Crystal record: FePtPdCu (F-43m)

The starting structure is a calculated one from the Alexandria database (agm001298001).

Method
Structure relaxed by r2SCAN in our DFT code. Also run on that structure: the hybrid HSE06 (our DFT code). Relaxed separately: PBEsol (our DFT code) and the machine-learned potential MACE-MPA-0.

Computing times, on virtual CPUs of a shared AMD EPYC server
Method | k-points | One run
r2SCAN (our DFT code) | 11×11×11 | 60 s on 1 CPU
r2SCAN (GPAW) | 11×11×11 | not given
PBEsol (our DFT code) | 11×11×11 | 43 s on 1 CPU
SCAN+rVV10 (VASP) | 11×11×11 | not given
r2SCAN+rVV10 (our DFT code) | 11×11×11 | 41 s on 1 CPU
HSE06 (our DFT code) | 9×9×9 | 2 min on 8 CPUs
HSE12s (our DFT code) | 9×9×9 | 70 s on 8 CPUs
RPA@PBEsol (VASP) | n/a | not given
MACE-MPA-0 | n/a | under 1 s on 1 CPU
PBEsol+DMFT (w2dynamics) | 18×18×18 | not given
One run is the wall time to compute the 4-atom cell from scratch, at fixed geometry with those k-points, plus any analysis of its bands, orbitals and charges, which differs between methods. The RPA's time for a cell covers about twenty starts of its program, on the primitive cell and several k-meshes, which count as one run. DMFT's k-points and times are for primitive cells, which can have fewer atoms, and one run covers its bands and all the iterations of its loop.

A machine-learned potential finds that this structure, once disturbed, distorts and gains at least 29 meV per atom. The Fermi velocity is from interpolated bands, which at times puts it 10 to 20% too low. HSE06 tends to make a metal's bands too wide and its moments too large, so a GGA is often nearer to measurement. The density of states is a broadened average over interpolated bands, and can be 20% or more from the value at the Fermi level itself. Bulk FePtPdCu was computed with parallel spins. At its relaxed geometry under PBEsol, the lower of two antiparallel starts ends about 40 meV per magnetic atom higher, and no other order was tried.

Structure
The crystal is cubic (F-43m). Its primitive cell in extended XYZ format, in Å:
4
Lattice="0 3.0084 3.0084 3.0084 0 3.0084 3.0084 3.0084 0" pbc="T T T"
Fe 0 0 0
Cu 3.008 3.008 3.008
Pd 4.513 4.513 4.513
Pt 1.504 1.504 1.504

Properties
Formation energy (eV/atom): r2SCAN gives −0.228, PBEsol gives −0.113, MACE-MPA-0 gives −0.144
Spin moment per atom (μB): r2SCAN gives 0.98, HSE06 gives 1.03, PBEsol gives 0.94
Volume per atom (Å³): r2SCAN gives 13.61, PBEsol gives 13.31, MACE-MPA-0 gives 13.97
Density of states at E_F (states/eV per atom): r2SCAN gives 0.57, HSE06 gives 0.42, PBEsol gives 0.68
Highest phonon at Γ (cm⁻¹): PBEsol gives 224, MACE-MPA-0 gives 196
Mean Fermi velocity (10⁵ m/s): r2SCAN gives 4.1, PBEsol gives 3.3

It has no band gap in r2SCAN. It has none in HSE06 or HSE12s either. Dynamical mean-field theory (PBEsol+DMFT in w2dynamics; U = 6.6 eV and J = 0.82 eV on Fe d; U = 5.1 eV and J = 0.7 eV on Pd d) describes the paramagnet at 600 K. Such results depend on U and J. The paramagnet is a metal whose carriers scatter strongly off the large moments of Fe, so no mass enhancement is given. It has unscreened d moments of up to 3.0 μB.

Stability
At 0 K, PBEsol finds no imaginary vibration at the zone centre, though MACE-MPA-0 finds it unstable against strain. The RPA's numerical error is about 5 meV per atom in a crystal with a clear gap and 15 in one without (40 in a magnetic metal), or at times three times that, so it doesn't resolve smaller differences. Its formation energies count from magnetic elements whose own energies can be 0.1 to 0.2 eV per atom off. In RPA@PBEsol (VASP), at the r2SCAN geometry and so with some strain energy, this crystal's formation energy from the elements is −0.230 eV/atom.